Relaxed structures from a DFT study of Hf on B's site in BAs (F-43m)

They can include metastable forms and reference structures, such as a clean host or a free molecule. Learned potentials proposed many of the starting structures, and made any amorphous part.

A periodic cell (As64B63Hf, charge -1), relaxed in r2SCAN:
128
Lattice="-9.5689 0 9.5689 0 9.5689 9.5689 -9.5689 9.5689 0" pbc="T T T"
Hf -1.172 1.168 1.135
As -3.585 3.597 3.569
As -5.983 5.988 3.579
As -8.38 8.377 3.569
As -10.814 10.706 3.725
B -2.413 2.409 4.813
B -4.78 4.789 4.773
B -7.183 7.182 4.774
B -9.563 9.534 4.813
B -7.177 11.952 4.789
As -5.976 3.592 5.969
As -8.374 5.985 5.971
As -3.586 5.989 5.975
As -10.772 8.36 5.991
As -5.982 8.375 5.975
As -13.173 10.769 5.99
As -8.377 10.764 5.987
As -10.769 13.174 5.989
B -4.787 2.396 7.178
B -11.962 4.79 7.176
B -7.17 4.791 7.166
B -2.393 4.795 7.184
B -9.567 7.182 7.169
B -4.782 7.18 7.175
B -11.966 9.569 7.177
B -7.181 9.566 7.174
B -9.576 11.963 7.178
B -4.79 11.952 7.179
B -7.184 14.357 7.179
As -8.364 3.596 8.355
As -10.761 6.006 8.353
As -5.978 5.984 8.368
As -13.166 8.38 8.371
As -8.375 8.375 8.371
As -3.58 8.379 8.371
As -15.55 10.769 8.357
As -10.772 10.769 8.374
As -5.993 10.761 8.371
As -13.161 13.165 8.371
As -8.38 13.162 8.374
As -10.764 15.561 8.371
B -11.909 2.541 9.469
B -9.516 4.861 9.521
B -14.365 4.798 9.567
B -4.791 4.784 9.574
B -11.963 7.187 9.564
B -7.175 7.178 9.564
B -4.833 9.519 9.557
B -14.361 9.574 9.566
B -9.572 9.57 9.568
B -16.703 11.986 9.559
B -11.968 11.964 9.57
B -7.183 11.961 9.57
B -9.578 14.356 9.57
B -11.996 16.705 9.579
As -10.723 3.828 10.744
As -17.808 10.743 10.718
As -13.179 6.007 10.761
As -8.352 6.009 10.758
As -15.558 8.37 10.752
As -10.77 8.381 10.765
As -6.004 8.352 10.766
As -3.772 10.667 10.834
As -13.165 10.769 10.763
As -8.378 10.768 10.767
As -15.545 13.171 10.761
As -10.77 13.162 10.765
As -5.994 13.172 10.76
As -13.182 15.532 10.766
As -8.374 15.558 10.753
As -10.8 17.825 10.787
B -9.516 2.556 11.949
B -11.982 4.85 11.969
B -7.179 4.789 11.959
B -14.364 7.194 11.954
B -9.568 7.186 11.958
B -16.716 9.574 11.966
B -11.967 9.575 11.961
B -7.184 9.567 11.962
B -14.36 11.963 11.962
B -9.575 11.963 11.962
B -4.827 11.973 11.974
B -11.971 14.349 11.964
B -7.189 14.361 11.954
B -14.381 16.719 11.967
B -9.584 16.707 11.979
B -12.112 19.04 12.071
As -10.769 6.006 13.169
As -13.164 8.38 13.156
As -8.38 8.38 13.162
As -15.547 10.763 13.16
As -10.769 10.769 13.16
As -5.996 10.768 13.168
As -17.936 13.193 13.187
As -13.165 13.156 13.159
As -8.376 13.164 13.154
As -15.568 15.542 13.166
As -10.769 15.535 13.169
As -13.222 17.886 13.226
B -7.182 11.962 14.348
B -9.578 14.355 14.349
B -9.573 4.803 14.363
B -11.96 7.192 14.355
B -7.186 7.178 14.362
B -14.359 9.579 14.351
B -9.571 9.575 14.357
B -4.81 9.565 14.374
B -11.966 11.964 14.355
B -14.362 14.345 14.359
B -11.967 16.714 14.376
As -13.17 10.764 15.539
As -8.357 10.771 15.54
As -10.764 13.174 15.535
As -10.761 8.37 15.552
As -15.559 13.153 15.557
As -13.168 15.541 15.564
As -17.958 15.563 15.563
As -15.569 17.953 15.565
B -11.976 9.578 16.704
B -9.554 11.992 16.683
B -14.366 16.745 16.75
B -19.114 16.763 16.762
B -16.76 19.119 16.756
As -10.709 10.753 17.765
As -13.18 13.187 17.937
As -15.564 15.558 17.952
As -17.99 18.003 17.986
B -16.763 16.759 19.104

A periodic cell (As64B63Hf, charge +1), relaxed in r2SCAN:
128
Lattice="-9.5689 0 9.5689 0 9.5689 9.5689 -9.5689 9.5689 0" pbc="T T T"
B -4.811 4.811 0.002
B -7.23 7.23 0.017
Hf -0.598 0.602 0.606
B -4.775 2.392 2.392
B -7.168 4.775 2.394
B -2.391 4.776 2.391
B -4.773 7.169 2.394
B -9.543 7.077 2.478
B -7.075 9.542 2.479
As -3.582 3.583 3.583
As -5.974 5.975 3.585
As -8.363 8.363 3.6
As -10.744 10.742 3.602
B -4.812 0.003 4.812
B -7.168 2.397 4.773
B -2.392 2.392 4.777
B -9.56 4.787 4.783
B -4.78 4.782 4.779
B -0.002 4.812 4.811
B -11.966 7.174 4.803
B -7.168 7.169 4.788
B -2.395 7.17 4.773
B -9.553 9.553 4.797
B -4.785 9.561 4.784
B -7.175 11.967 4.802
As -5.973 3.587 5.973
As -8.369 5.981 5.98
As -3.586 5.975 5.974
As -10.766 8.37 5.989
As -5.981 8.369 5.98
As -13.154 10.76 5.979
As -8.371 10.765 5.989
As -10.761 13.153 5.979
B -9.54 2.482 7.072
B -2.481 9.541 7.073
B -7.229 0.018 7.229
B -4.774 2.396 7.169
B -11.965 4.801 7.174
B -7.168 4.791 7.167
B -2.395 4.775 7.169
B -14.377 7.194 7.194
B -9.564 7.178 7.176
B -4.789 7.169 7.167
B -0.018 7.229 7.229
B -11.96 9.57 7.181
B -7.177 9.565 7.177
B -9.571 11.96 7.181
B -4.802 11.967 7.174
B -7.195 14.377 7.195
As -8.362 3.601 8.362
As -10.765 5.989 8.37
As -5.98 5.981 8.369
As -13.16 8.377 8.378
As -8.373 8.373 8.373
As -3.601 8.362 8.363
As -15.533 10.77 8.367
As -10.767 10.765 8.376
As -5.989 10.765 8.371
As -13.155 13.155 8.371
As -8.379 13.159 8.379
As -10.771 15.534 8.367
B -7.074 2.48 9.541
B -2.478 7.077 9.543
B -9.552 4.799 9.552
B -4.784 4.787 9.56
B -11.96 7.181 9.57
B -7.176 7.178 9.564
B -14.349 9.576 9.575
B -9.569 9.57 9.569
B -4.797 9.553 9.553
B -11.962 11.963 9.571
B -7.181 11.96 9.571
B -9.576 14.351 9.576
As -10.741 3.603 10.741
As -3.601 10.742 10.743
As -13.153 5.978 10.761
As -8.37 5.989 10.765
As -15.534 8.366 10.77
As -10.766 8.375 10.766
As -5.989 8.37 10.766
As -13.155 10.768 10.769
As -8.376 10.765 10.766
As -15.508 13.206 10.766
As -10.769 13.156 10.769
As -5.978 13.153 10.761
As -13.205 15.511 10.768
As -8.367 15.534 10.771
As -17.586 10.93 10.929
As -10.927 17.592 10.927
B -7.173 4.802 11.965
B -9.57 7.181 11.96
B -4.803 7.173 11.966
B -11.962 9.572 11.961
B -7.181 9.571 11.96
B -19.082 11.991 11.991
B -14.347 11.968 11.966
B -9.571 11.963 11.961
B -11.967 14.349 11.966
B -11.993 19.081 11.993
As -10.761 5.978 13.153
As -13.155 8.371 13.154
As -8.378 8.377 13.16
As -15.509 10.77 13.205
As -10.769 10.768 13.155
As -5.978 10.76 13.153
As -17.931 13.196 13.195
As -13.165 13.166 13.164
As -8.371 13.155 13.154
As -10.769 15.51 13.205
As -15.565 15.563 13.181
As -13.197 17.929 13.197
B -9.575 9.576 14.349
B -11.967 11.969 14.346
B -7.194 7.194 14.377
B -14.364 14.363 14.364
As -10.77 8.366 15.533
As -13.206 10.77 15.508
As -8.366 10.77 15.533
As -10.767 13.207 15.507
As -15.566 13.18 15.565
As -17.961 15.588 15.589
As -13.181 15.563 15.565
As -15.589 17.96 15.589
As -10.93 10.931 17.58
As -13.194 13.194 17.931
As -15.589 15.588 17.961
As -18.071 18.07 18.069
B -11.988 11.989 19.082

A periodic cell (As64B63Hf, charge -1), relaxed in r2SCAN:
128
Lattice="-9.5689 0 9.5689 0 9.5689 9.5689 -9.5689 9.5689 0" pbc="T T T"
Hf -1.141 1.123 1.088
As -3.594 3.595 3.575
As -5.986 5.985 3.58
As -8.381 8.378 3.571
As -10.775 10.744 3.703
B -2.414 2.411 4.807
B -4.787 4.79 4.778
B -11.962 7.157 4.807
B -7.184 7.185 4.776
B -9.558 9.551 4.811
B -7.17 11.956 4.794
As -5.983 3.588 5.973
As -8.375 5.985 5.973
As -3.59 5.986 5.976
As -10.77 8.366 5.991
As -5.983 8.375 5.974
As -13.172 10.766 5.989
As -8.372 10.766 5.99
As -10.769 13.17 5.988
B -4.791 2.395 7.18
B -11.96 4.79 7.175
B -7.177 4.79 7.171
B -2.398 4.791 7.18
B -9.569 7.186 7.171
B -4.785 7.183 7.176
B -11.967 9.573 7.179
B -7.182 9.569 7.173
B -9.575 11.964 7.178
B -4.786 11.957 7.179
B -7.183 14.361 7.18
As -8.37 3.591 8.36
As -10.763 6.002 8.357
As -5.98 5.983 8.369
As -13.167 8.378 8.374
As -8.374 8.375 8.371
As -3.583 8.377 8.367
As -15.557 10.764 8.364
As -10.771 10.769 8.375
As -5.993 10.763 8.365
As -13.164 13.161 8.372
As -8.38 13.162 8.374
As -10.765 15.554 8.365
B -11.947 2.497 9.473
B -9.527 4.846 9.532
B -4.833 9.532 9.547
B -14.365 4.796 9.567
B -4.792 4.787 9.574
B -11.964 7.187 9.566
B -7.178 7.18 9.564
B -14.362 9.576 9.569
B -9.573 9.572 9.568
B -16.706 11.997 9.568
B -11.969 11.967 9.571
B -7.184 11.962 9.568
B -9.578 14.358 9.569
B -12.003 16.698 9.57
As -10.714 3.79 10.77
As -13.176 5.999 10.762
As -8.357 6.003 10.76
As -15.559 8.369 10.753
As -10.771 8.379 10.766
As -6.002 8.357 10.763
As -3.775 10.68 10.825
As -17.803 10.78 10.764
As -13.165 10.768 10.765
As -8.379 10.768 10.765
As -15.539 13.174 10.76
As -10.771 13.162 10.766
As -5.994 13.171 10.761
As -13.181 15.532 10.762
As -8.37 15.553 10.754
As -10.793 17.796 10.773
B -9.515 2.528 11.995
B -11.986 4.835 11.974
B -7.173 4.794 11.96
B -14.364 7.192 11.954
B -9.571 7.184 11.959
B -4.801 7.165 11.965
B -16.71 9.578 11.977
B -11.968 9.576 11.962
B -7.184 9.571 11.96
B -14.358 11.968 11.962
B -9.576 11.965 11.961
B -4.829 11.98 11.978
B -11.97 14.356 11.963
B -7.189 14.359 11.955
B -9.581 16.706 11.979
B -12.106 19.067 12.038
As -10.769 5.997 13.168
As -13.164 8.377 13.157
As -8.38 8.378 13.161
As -15.54 10.761 13.166
As -10.77 10.768 13.158
As -5.997 10.769 13.168
As -17.926 13.195 13.2
As -13.162 13.16 13.158
As -8.377 13.161 13.155
As -10.766 15.537 13.169
As -15.561 15.55 13.166
As -13.207 17.903 13.219
B -7.184 11.961 14.349
B -9.578 14.36 14.347
B -9.572 4.802 14.365
B -11.962 7.188 14.352
B -7.185 7.182 14.362
B -14.359 9.581 14.35
B -9.574 9.576 14.354
B -4.808 9.568 14.371
B -11.966 11.968 14.351
B -14.358 14.354 14.358
As -10.762 8.364 15.547
As -13.173 10.763 15.535
As -8.359 10.765 15.541
As -10.761 13.177 15.53
As -15.553 13.158 15.56
As -13.164 15.546 15.564
As -17.957 15.562 15.563
As -15.569 17.953 15.566
B -11.987 9.571 16.689
B -9.556 11.995 16.678
B -14.366 16.748 16.75
B -19.114 16.761 16.759
B -16.766 19.113 16.76
As -10.743 10.768 17.737
As -13.181 13.185 17.938
As -15.563 15.558 17.954
As -17.998 17.992 17.992
B -16.762 16.758 19.104

A periodic cell (As64B63Hf, atomic moments summing to 0.6 μB), relaxed in r2SCAN:
128
Lattice="-9.5689 0 9.5689 0 9.5689 9.5689 -9.5689 9.5689 0" pbc="T T T"
Hf -8.499 8.508 1.061
B -7.149 4.749 2.415
B -4.737 7.151 2.417
As -3.582 3.585 3.585
As -5.966 5.973 3.594
As -10.764 10.766 3.579
As -8.387 8.344 3.734
B -4.774 4.778 4.79
B -7.145 7.15 4.824
B -11.971 7.179 4.791
B -14.349 9.565 4.783
B -9.594 9.588 4.817
B -11.956 11.96 4.784
B -7.183 11.966 4.787
As -5.98 3.585 5.982
As -8.372 5.964 5.993
As -3.582 5.982 5.982
As -10.774 8.369 5.993
As -5.964 8.371 5.994
As -13.155 10.764 5.977
As -8.37 10.769 5.991
As -10.763 13.158 5.979
B -7.174 4.782 7.182
B -14.342 7.18 7.164
B -9.566 7.175 7.179
B -4.778 7.176 7.184
B -11.958 9.573 7.174
B -7.174 9.566 7.18
B -14.349 11.96 7.176
B -9.571 11.961 7.176
B -7.183 14.343 7.164
B -11.956 14.356 7.178
As -8.38 3.59 8.358
As -10.76 5.974 8.373
As -5.978 5.979 8.372
As -13.139 8.369 8.36
As -8.369 8.369 8.374
As -3.588 8.38 8.362
As -15.551 10.766 8.368
As -10.762 10.762 8.372
As -5.974 10.76 8.373
As -8.368 13.143 8.366
As -13.155 13.159 8.371
As -10.762 15.56 8.37
B -14.308 9.594 9.539
B -9.59 14.323 9.548
B -7.136 2.456 9.556
B -14.336 4.77 9.566
B -9.564 4.783 9.569
B -4.781 4.787 9.569
B -2.446 7.146 9.564
B -11.953 7.175 9.567
B -7.173 7.175 9.57
B -9.566 9.567 9.569
B -4.782 9.565 9.57
B -11.957 11.963 9.563
B -7.173 11.955 9.569
As -10.775 3.59 10.752
As -13.139 5.965 10.762
As -8.37 5.978 10.763
As -15.384 8.359 10.75
As -10.758 8.368 10.765
As -5.978 8.371 10.763
As -13.137 10.772 10.762
As -8.368 10.76 10.765
As -3.586 10.77 10.754
As -17.926 10.973 10.77
As -10.77 13.142 10.764
As -5.965 13.142 10.762
As -15.527 13.179 10.757
As -8.379 15.418 10.773
As -13.176 15.531 10.758
As -10.943 17.921 10.786
B -9.576 2.454 11.992
B -11.951 4.782 11.96
B -7.173 4.786 11.959
B -9.563 7.174 11.961
B -4.786 7.175 11.96
B -16.668 9.623 12.004
B -11.952 9.567 11.96
B -7.173 9.566 11.962
B -2.447 9.57 11.998
B -14.345 11.966 11.951
B -9.565 11.956 11.96
B -4.777 11.953 11.96
B -11.974 14.339 11.952
B -9.622 16.664 12.052
As -10.761 5.979 13.157
As -13.139 8.372 13.17
As -8.371 8.371 13.157
As -15.515 10.78 13.187
As -10.759 10.76 13.159
As -5.977 10.762 13.157
As -13.154 13.147 13.161
As -8.371 13.141 13.17
As -17.945 13.178 13.172
As -15.548 15.548 13.154
As -10.793 15.499 13.197
As -13.178 17.943 13.174
B -7.172 7.175 14.348
B -14.354 14.35 14.35
B -11.95 7.178 14.356
B -14.341 9.567 14.361
B -9.563 9.566 14.352
B -11.957 11.955 14.357
B -7.173 11.953 14.356
B -9.569 14.337 14.367
B -19.133 14.354 14.352
As -10.773 8.381 15.545
As -8.378 10.77 15.548
As -15.544 13.149 15.55
As -17.944 15.531 15.526
As -15.527 17.944 15.524
As -13.149 10.753 15.555
As -10.755 13.142 15.559
As -13.152 15.537 15.552
B -9.57 7.147 16.684
B -7.134 9.569 16.686
B -14.346 11.956 16.745
B -11.956 14.343 16.747
B -11.952 9.596 16.752
B -9.595 11.947 16.756
As -17.921 17.922 17.752
As -13.147 13.143 17.949
As -15.508 15.505 17.915
As -10.726 10.72 17.982
B -11.949 11.949 19.107
B -16.647 16.685 19.08

A periodic cell (As27B26Hf, charge +1), relaxed in r2SCAN:
54
Lattice="-7.1767 0 7.1767 0 7.1767 7.1767 -7.1767 7.1767 0" pbc="T T T"
Hf -0.95 0.981 0.968
B -4.792 2.424 2.386
B -7.144 4.742 2.41
As -3.579 3.604 3.565
As -5.961 5.984 3.561
As -8.358 8.392 3.671
B -2.395 2.424 4.78
B -9.54 4.797 4.755
B -4.773 4.795 4.776
B -7.141 7.168 4.779
As -10.746 8.374 5.948
As -8.341 10.776 5.944
As -5.963 3.588 5.958
As -8.359 5.994 5.955
As -3.565 5.985 5.956
As -5.966 8.387 5.954
B -4.711 2.432 7.143
B -7.141 4.819 7.139
B -4.79 7.168 7.137
B -9.577 11.915 7.141
B -9.547 7.193 7.156
B -7.163 9.576 7.156
As -8.365 3.711 8.343
As -10.751 5.99 8.328
As -5.966 5.994 8.349
As -8.355 8.384 8.347
As -3.68 8.394 8.34
As -10.742 10.772 8.344
As -5.958 10.781 8.326
As -12.909 8.398 8.379
As -8.365 12.943 8.366
B -4.763 4.799 9.533
B -7.162 7.191 9.545
B -9.548 9.575 9.55
B -9.574 4.818 9.564
B -11.891 7.168 9.594
B -14.273 9.644 9.586
B -9.613 14.317 9.582
As -8.346 5.987 10.737
As -10.744 8.377 10.741
As -5.96 8.375 10.738
As -8.349 10.769 10.739
As -13.12 10.818 10.771
As -10.782 13.156 10.77
B -9.587 7.175 11.89
B -11.943 9.571 11.935
B -7.153 9.608 11.893
B -7.139 4.814 11.955
B -4.783 7.173 11.956
As -8.392 8.408 12.912
As -10.786 10.819 13.109
As -13.194 13.222 13.18
B -9.605 9.632 14.245
B -11.968 11.999 14.3

A periodic cell (As27B26Hf, net moment 1 μB), relaxed in HSE06:
54
Lattice="-7.1767 0 7.1767 0 7.1767 7.1767 -7.1767 7.1767 0" pbc="T T T"
Hf -6.14 6.141 1.039
B -4.776 2.384 2.395
As -3.595 3.603 3.57
As -8.385 8.39 3.566
As -6.007 5.983 3.69
B -2.399 2.408 4.787
B -9.596 4.805 4.791
B -4.777 4.784 4.801
B -7.212 7.211 4.801
B -4.809 9.594 4.788
As -6.003 3.6 5.968
As -8.388 5.996 5.971
As -3.596 6.006 5.972
As -10.787 8.396 5.967
As -5.996 8.39 5.975
As -8.388 10.798 5.972
B -4.767 2.458 7.172
B -7.187 4.805 7.174
B -2.454 4.772 7.177
B -9.553 7.225 7.152
B -4.802 7.19 7.176
B -7.219 9.564 7.16
As -8.386 3.594 8.345
As -3.59 8.387 8.345
As -10.63 6.02 8.359
As -5.998 6 8.364
As -8.391 8.396 8.369
As -13.151 8.581 8.382
As -6.027 10.65 8.38
As -10.782 10.783 8.366
As -8.57 13.146 8.401
B -7.194 2.455 9.595
B -9.552 4.782 9.573
B -4.803 4.805 9.569
B -7.191 7.195 9.565
B -2.451 7.195 9.602
B -11.878 7.253 9.607
B -9.593 9.582 9.571
B -7.266 11.878 9.635
As -8.397 6.007 10.756
As -10.743 8.398 10.811
As -6.001 8.4 10.755
As -8.412 10.729 10.816
As -13.18 10.79 10.759
As -10.787 13.179 10.761
B -7.201 4.787 11.909
B -4.775 7.205 11.908
B -9.557 7.216 11.989
B -7.213 9.556 11.989
As -13.184 13.193 12.937
As -8.301 8.305 13.221
As -10.75 10.746 13.153
B -9.548 9.55 14.313
B -11.924 11.956 14.255

A periodic cell (As27B26Hf, charge -2, net moment 1 μB), relaxed in HSE06:
54
Lattice="-7.1767 0 7.1767 0 7.1767 7.1767 -7.1767 7.1767 0" pbc="T T T"
Hf -6.078 6.037 1.156
As -3.62 3.613 3.552
As -8.385 8.377 3.559
As -5.871 6.134 3.717
B -2.419 2.402 4.764
B -9.588 4.805 4.797
B -4.784 4.803 4.794
B -7.202 7.211 4.797
As -8.404 10.788 5.946
As -5.998 3.604 5.962
As -8.388 6.003 5.967
As -3.599 6.001 5.951
As -10.799 8.386 5.971
As -6.006 8.389 5.956
B -2.473 4.779 7.142
B -7.237 9.53 7.117
B -4.83 11.887 7.092
B -4.786 2.44 7.19
B -7.187 4.806 7.172
B -9.563 7.218 7.164
B -4.802 7.192 7.165
As -6.062 10.576 8.309
As -8.562 13.128 8.334
As -8.383 3.599 8.358
As -5.995 6.005 8.364
As -10.649 6.08 8.401
As -8.403 8.399 8.361
As -3.587 8.384 8.353
As -13.154 8.508 8.404
As -10.778 10.785 8.354
B -7.368 11.783 9.454
B -7.174 2.446 9.599
B -9.561 4.805 9.568
B -4.798 4.805 9.568
B -7.196 7.2 9.565
B -2.437 7.167 9.58
B -9.556 9.624 9.58
B -4.799 9.555 9.562
B -11.84 7.32 9.702
As -8.394 6.007 10.762
As -5.999 8.396 10.767
As -10.692 8.452 10.82
As -13.174 10.8 10.771
As -8.372 10.764 10.803
As -10.781 13.182 10.765
B -7.194 4.803 11.924
B -4.794 7.18 11.926
B -9.545 7.231 11.995
B -11.966 9.608 11.977
B -7.218 9.563 11.994
As -13.222 13.218 13.007
As -8.282 8.296 13.24
As -10.757 10.765 13.178
B -9.544 9.555 14.32

A periodic cell (As27B26Hf, net moment 1 μB), relaxed in HSE06:
54
Lattice="-7.1767 0 7.1767 0 7.1767 7.1767 -7.1767 7.1767 0" pbc="T T T"
Hf -0.881 0.88 0.858
As -3.567 3.568 3.548
As -5.955 5.96 3.549
As -8.331 8.354 3.618
B -2.382 2.381 4.763
B -4.764 4.764 4.763
B -7.135 7.141 4.773
As -3.564 5.954 5.944
As -8.351 10.749 5.949
As -5.954 3.559 5.95
As -8.349 5.964 5.956
As -10.746 8.355 5.954
As -5.96 8.356 5.953
B -7.13 4.779 7.143
B -4.783 7.131 7.136
B -9.597 11.886 7.147
B -9.544 7.164 7.156
B -7.161 9.548 7.155
B -11.882 9.601 7.153
As -8.318 3.634 8.334
As -10.746 5.962 8.332
As -5.958 5.959 8.348
As -3.652 8.331 8.322
As -8.353 8.357 8.347
As -5.954 10.747 8.331
As -10.752 10.76 8.351
As -12.885 8.452 8.458
As -8.446 12.871 8.456
B -9.555 4.765 9.539
B -7.158 7.16 9.543
B -9.547 9.553 9.55
B -4.767 9.558 9.544
B -11.876 7.144 9.597
B -14.257 9.629 9.616
B -7.132 11.875 9.592
B -11.942 11.959 9.567
B -9.624 14.276 9.594
As -8.352 5.955 10.729
As -10.748 8.356 10.743
As -5.95 8.351 10.728
As -8.347 10.751 10.741
As -13.131 10.814 10.809
As -10.797 13.15 10.809
B -9.596 7.144 11.87
B -7.135 9.593 11.865
B -9.546 11.947 11.95
B -11.939 9.558 11.953
B -14.331 11.999 11.994
B -11.993 14.335 11.997
As -8.447 8.457 12.825
As -10.787 10.799 13.137
As -13.266 13.267 13.252
B -9.591 9.575 14.235
B -11.995 12.001 14.311

A periodic cell (As27B26Hf, charge -3), relaxed in HSE06:
54
Lattice="-7.1767 0 7.1767 0 7.1767 7.1767 -7.1767 7.1767 0" pbc="T T T"
Hf -6.066 5.959 1.195
As -3.623 3.626 3.543
As -8.385 8.371 3.558
As -5.853 6.156 3.74
B -2.416 2.417 4.749
B -9.604 4.785 4.818
B -4.775 4.811 4.799
B -7.204 7.204 4.8
As -6.011 8.383 5.949
As -8.39 10.791 5.943
As -5.996 3.602 5.964
As -8.395 6 5.965
As -3.597 5.992 5.952
As -10.786 8.4 5.96
B -11.798 4.949 7.048
B -2.485 4.767 7.134
B -7.225 9.525 7.107
B -4.802 2.418 7.197
B -7.189 4.805 7.173
B -9.541 7.24 7.153
B -4.805 7.19 7.161
As -10.605 6.041 8.299
As -8.547 13.072 8.334
As -8.381 3.592 8.364
As -5.994 6.004 8.365
As -8.385 8.414 8.357
As -3.599 8.389 8.354
As -13.183 8.475 8.406
As -6.202 10.562 8.41
As -10.789 10.77 8.355
B -7.48 11.705 9.44
B -7.175 2.445 9.601
B -9.553 4.812 9.563
B -4.796 4.805 9.569
B -7.187 7.207 9.565
B -2.425 7.152 9.564
B -9.556 9.619 9.586
B -4.822 9.572 9.558
B -11.89 7.317 9.702
As -8.382 6.013 10.768
As -10.7 8.433 10.793
As -5.989 8.404 10.769
As -13.172 10.799 10.775
As -8.411 10.764 10.835
As -10.773 13.18 10.766
B -7.163 4.822 11.943
B -4.782 7.199 11.917
B -9.551 7.229 11.989
B -11.971 9.594 11.97
B -7.223 9.566 11.999
As -13.184 13.257 13.03
As -8.288 8.293 13.238
As -10.775 10.77 13.189
B -9.555 9.554 14.32

A periodic cell (As27B26Hf, charge +2, net moment 1 μB), relaxed in HSE06:
54
Lattice="-7.1767 0 7.1767 0 7.1767 7.1767 -7.1767 7.1767 0" pbc="T T T"
Hf -0.559 0.566 0.642
As -3.569 3.574 3.557
As -5.966 5.968 3.568
As -8.334 8.341 3.588
B -2.377 2.382 4.741
B -4.769 4.769 4.751
B -7.146 7.151 4.772
As -5.967 3.59 5.948
As -3.59 5.968 5.946
As -10.734 8.358 5.949
As -8.353 10.739 5.949
As -8.361 5.974 5.964
As -5.969 8.365 5.965
B -4.7 2.448 7.09
B -2.445 4.702 7.09
B -7.149 4.784 7.142
B -4.779 7.154 7.142
B -9.549 7.171 7.158
B -7.167 9.553 7.159
As -8.338 3.594 8.333
As -10.737 5.963 8.345
As -3.588 8.344 8.332
As -5.96 10.742 8.345
As -5.972 5.978 8.356
As -8.361 8.365 8.356
As -10.762 10.766 8.373
As -12.775 8.581 8.547
As -8.576 12.78 8.54
B -9.551 4.762 9.548
B -7.167 7.172 9.546
B -4.759 9.557 9.548
B -4.789 4.796 9.564
B -11.873 7.129 9.602
B -14.289 9.606 9.588
B -9.55 9.554 9.554
B -7.13 11.876 9.598
B -9.599 14.3 9.586
As -8.355 5.965 10.736
As -5.961 8.361 10.736
As -10.752 8.364 10.77
As -13.149 10.821 10.817
As -8.359 10.756 10.769
As -10.815 13.156 10.817
B -9.604 7.136 11.878
B -7.137 9.604 11.88
B -7.177 4.84 12.002
B -4.834 7.184 12.002
B -11.954 9.57 11.955
B -9.565 11.959 11.954
As -8.507 8.505 12.844
As -10.801 10.807 13.152
As -13.28 13.289 13.285
B -9.587 9.591 14.276
B -12.002 12.007 14.341

A periodic cell (As27B26Hf, charge -1, net moment 2 μB), relaxed in HSE06:
54
Lattice="-7.1767 0 7.1767 0 7.1767 7.1767 -7.1767 7.1767 0" pbc="T T T"
Hf -1.051 1.077 1.045
As -3.564 3.593 3.547
As -5.958 5.99 3.548
As -8.359 8.354 3.699
B -2.386 2.413 4.779
B -9.549 4.789 4.762
B -4.762 4.793 4.761
B -7.128 7.165 4.787
As -5.953 3.579 5.943
As -8.345 5.986 5.947
As -3.553 5.989 5.948
As -10.748 8.374 5.939
As -5.955 8.381 5.948
As -8.348 10.781 5.944
B -7.125 4.816 7.129
B -4.789 7.162 7.132
B -11.886 9.597 7.145
B -9.544 7.186 7.15
B -7.159 9.575 7.151
B -9.572 11.925 7.157
As -8.341 3.737 8.31
As -10.758 5.992 8.331
As -5.955 5.985 8.339
As -8.351 8.379 8.342
As -3.699 8.364 8.318
As -10.744 10.77 8.335
As -5.961 10.783 8.332
As -12.954 8.405 8.354
As -8.363 12.99 8.359
B -9.562 4.817 9.549
B -4.769 4.784 9.542
B -7.155 7.183 9.542
B -9.547 9.575 9.545
B -4.786 9.586 9.548
B -11.899 7.19 9.575
B -14.251 9.652 9.588
B -7.159 11.927 9.579
B -9.624 14.298 9.621
As -8.349 5.983 10.737
As -10.742 8.377 10.738
As -5.951 8.374 10.734
As -8.347 10.765 10.74
As -13.14 10.815 10.776
As -10.795 13.153 10.775
B -9.568 7.189 11.892
B -11.94 9.58 11.938
B -7.152 9.588 11.89
B -14.31 12 11.969
B -11.968 14.336 11.964
As -8.338 8.367 12.947
As -10.782 10.811 13.128
As -13.228 13.26 13.204
B -9.599 9.636 14.241
B -11.979 12.007 14.294

A periodic cell (As27B26Hf, net moment 1 μB), relaxed in DD-RSH-CAM:
54
Lattice="-7.1767 0 7.1767 0 7.1767 7.1767 -7.1767 7.1767 0" pbc="T T T"
Hf -6.137 6.137 1.048
B -4.776 2.385 2.395
As -3.595 3.602 3.571
As -8.385 8.389 3.57
As -6.007 5.985 3.696
B -2.4 2.407 4.787
B -9.595 4.807 4.793
B -4.777 4.784 4.801
B -7.212 7.21 4.804
B -4.81 9.594 4.789
As -6 3.599 5.969
As -8.386 5.995 5.974
As -3.596 6.003 5.971
As -10.784 8.393 5.968
As -5.995 8.387 5.976
As -8.386 10.795 5.971
B -4.767 2.455 7.172
B -7.186 4.802 7.175
B -2.451 4.773 7.175
B -9.551 7.223 7.153
B -4.8 7.188 7.176
B -7.217 9.562 7.16
As -8.385 3.594 8.349
As -3.59 8.386 8.349
As -10.625 6.019 8.36
As -5.995 5.997 8.366
As -8.389 8.393 8.369
As -13.161 8.575 8.372
As -6.026 10.646 8.379
As -10.78 10.782 8.365
As -8.563 13.154 8.392
B -7.192 2.452 9.595
B -9.553 4.781 9.574
B -4.801 4.803 9.569
B -7.189 7.193 9.565
B -2.447 7.193 9.601
B -11.876 7.253 9.605
B -9.59 9.582 9.568
B -7.264 11.878 9.635
As -8.396 6.004 10.755
As -10.745 8.402 10.808
As -5.998 8.399 10.754
As -8.413 10.732 10.816
As -13.179 10.79 10.76
As -10.786 13.179 10.761
B -7.2 4.788 11.91
B -4.776 7.205 11.909
B -9.562 7.213 11.983
B -7.21 9.56 11.985
As -13.202 13.21 12.94
As -8.311 8.313 13.21
As -10.756 10.752 13.154
B -9.553 9.555 14.314
B -11.93 11.961 14.255
